Crystal record: NaPCO (R3m)

NaPCO was derived from NaNCO (R3m) by replacing N by P.

Method
Structure relaxed by r2SCAN in the program VASP. Also run on that structure: the hybrid PBE0 (VASP). Relaxed separately: PBEsol (Quantum ESPRESSO).

Computing times, on virtual CPUs of a shared server
Method | k-points | One run
r2SCAN (VASP) | 9×9×9 | not given
r2SCAN (GPAW) | 9×9×9 | 3.4 min on 8 CPUs
PBEsol (Quantum ESPRESSO) | 9×9×9 | not given
PBE0 (VASP) | 5×5×5 | not given
One run is the wall time to compute the 4-atom cell from scratch, at fixed geometry with those k-points, plus any analysis of its bands, orbitals and charges, which differs between methods.

A machine-learned potential finds that this structure, once disturbed, distorts and gains at least 32 meV per atom. Relaxed with r2SCAN (GPAW) in place of r2SCAN (VASP), this cell has proportions that differ by 3%, so its geometry is uncertain. The PBE0 k-mesh misses a band edge, which was reached by a step of 0.17 eV along the r2SCAN bands. The formation energy's elemental references include diamond-cubic C and orthorhombic P.

Structure
The crystal is trigonal (R3m). Its primitive cell in POSCAR format:
NaPCO
1.0
4.1602 0 0
-2.0801 -3.6028 0
0 2.4019 -5.3962
C P O Na
1 1 1 1
Direct
0.9828 0.9657 0.9485
0.0804 0.1608 0.2412
0.9069 0.8138 0.7207
0.5199 0.0397 0.5596

Properties
Property | Method and value
Band gap (eV) | r2SCAN gives 2.80, PBE0 gives 4.17, PBEsol gives 2.62
Formation energy (eV/atom) | r2SCAN gives −0.599, PBEsol gives −0.465
Volume per atom (Å³) | r2SCAN gives 20.22, PBEsol gives 21.33
Harmonic-mean electron mass (m_e) | r2SCAN gives 1.420, PBEsol gives 1.518

In r2SCAN the gap is indirect; the valence edge is mainly P p and O p; the conduction edge is mainly C p and O p. In GPAW, r2SCAN gives a volume per atom of 20.86 Å³. LDA in the program GPAW disagrees on the volume per atom, giving 18.50 Å³. Local-orbital PBE in the program CP2K has no result, as its relaxation didn't settle in 14 steps. MS2 in the program GPAW has no result, as it relaxes the crystal to another structure.

Stability
At 0 K, PBEsol finds a vibration that is very soft or unstable.